Relaxed structures: Ba3Si4

In Ba3Si4, one Ba atom in 12 (site 2 of 3) was replaced by Cs, La or Eu. All runs used one cell of 28 atoms, in which the atoms and the lattice relaxed.

Ba3Si4 (P42/mnm), relaxed in r2SCAN (VASP):
{"group": "P4_2/mnm", "cell": {"a": 8.58, "c": 11.905}, "sites": [["Ba", "4d", 0, 0.5, 0.25], ["Ba", "4e", 0, 0, 0.169], ["Ba", "4f", 0.163, 0.837, 0.5], ["Si", "8i", 0.1029, 0.7002, 0], ["Si", "8j", 0.2007, 0.2007, 0.3545]]}

Cs substituting for Ba (site 2 of 3) in Ba3Si4 (P42/mnm), 1 in 12, spin-polarized, relaxed in r2SCAN (VASP):
{"group": "Cmm2", "cell": {"a": 12.122, "b": 12.188, "c": 12.052}, "sites": [["Ba", "2a", 0, 0, 0.8377], ["Ba", "2b", 0, 0.5, 0.3339], ["Ba", "2b", 0, 0.5, 0.6693], ["Ba", "4c", 0.25, 0.25, 0.2496], ["Ba", "4c", 0.25, 0.25, 0.7492], ["Ba", "4d", 0.1666, 0.5, 0.9931], ["Ba", "4e", 0, 0.1622, 0.5037], ["Cs", "2a", 0, 0, 0.1677], ["Si", "4d", 0.1988, 0, 0.647], ["Si", "4d", 0.2033, 0, 0.3626], ["Si", "4e", 0, 0.3033, 0.8501], ["Si", "4e", 0, 0.311, 0.1379], ["Si", "8f", 0.0995, 0.2127, 0.9961], ["Si", "8f", 0.199, 0.4018, 0.5051]]}

Cs substituting for Ba (site 2 of 3) in Ba3Si4 (P42/mnm), 1 in 12, spin-polarized, relaxed in PBEsol (VASP):
{"group": "Cmm2", "cell": {"a": 11.798, "b": 11.947, "c": 11.927}, "sites": [["Ba", "2a", 0, 0, 0.8403], ["Ba", "2b", 0, 0.5, 0.334], ["Ba", "2b", 0, 0.5, 0.6687], ["Ba", "4c", 0.25, 0.25, 0.2503], ["Ba", "4c", 0.25, 0.25, 0.7484], ["Ba", "4d", 0.1692, 0.5, 0.9937], ["Ba", "4e", 0, 0.1632, 0.5031], ["Cs", "2a", 0, 0, 0.1656], ["Si", "4d", 0.1968, 0, 0.6469], ["Si", "4d", 0.2014, 0, 0.3617], ["Si", "4e", 0, 0.306, 0.8525], ["Si", "4e", 0, 0.3129, 0.137], ["Si", "8f", 0.105, 0.2112, 0.9965], ["Si", "8f", 0.1985, 0.398, 0.5045]]}

La substituting for Ba (site 2 of 3) in Ba3Si4 (P42/mnm), 1 in 12, relaxed in r2SCAN (VASP):
{"group": "Cmm2", "cell": {"a": 12.014, "b": 12.166, "c": 11.649}, "sites": [["Ba", "2a", 0, 0, 0.1712], ["Ba", "2b", 0, 0.5, 0.3319], ["Ba", "2b", 0, 0.5, 0.6686], ["Ba", "4c", 0.25, 0.25, 0.2467], ["Ba", "4c", 0.25, 0.25, 0.7528], ["Ba", "4d", 0.1652, 0, 0.5046], ["Ba", "4e", 0, 0.3346, 0.9959], ["La", "2a", 0, 0, 0.8343], ["Si", "4d", 0.2072, 0.5, 0.1444], ["Si", "4d", 0.217, 0.5, 0.8424], ["Si", "4e", 0, 0.195, 0.6543], ["Si", "4e", 0, 0.2009, 0.3563], ["Si", "8f", 0.0996, 0.2956, 0.5052], ["Si", "8f", 0.195, 0.1003, 0.9947]]}

La substituting for Ba (site 2 of 3) in Ba3Si4 (P42/mnm), 1 in 12, relaxed in PBEsol (VASP):
{"group": "Cmm2", "cell": {"a": 11.747, "b": 11.916, "c": 11.554}, "sites": [["Ba", "2a", 0, 0, 0.1701], ["Ba", "2b", 0, 0.5, 0.3336], ["Ba", "2b", 0, 0.5, 0.6674], ["Ba", "4c", 0.25, 0.25, 0.247], ["Ba", "4c", 0.25, 0.25, 0.7525], ["Ba", "4d", 0.1658, 0, 0.5041], ["Ba", "4e", 0, 0.3355, 0.9953], ["La", "2a", 0, 0, 0.8352], ["Si", "4d", 0.2053, 0.5, 0.1443], ["Si", "4d", 0.2154, 0.5, 0.843], ["Si", "4e", 0, 0.1928, 0.6533], ["Si", "4e", 0, 0.199, 0.3566], ["Si", "8f", 0.1038, 0.2964, 0.505], ["Si", "8f", 0.1941, 0.1042, 0.9953]]}
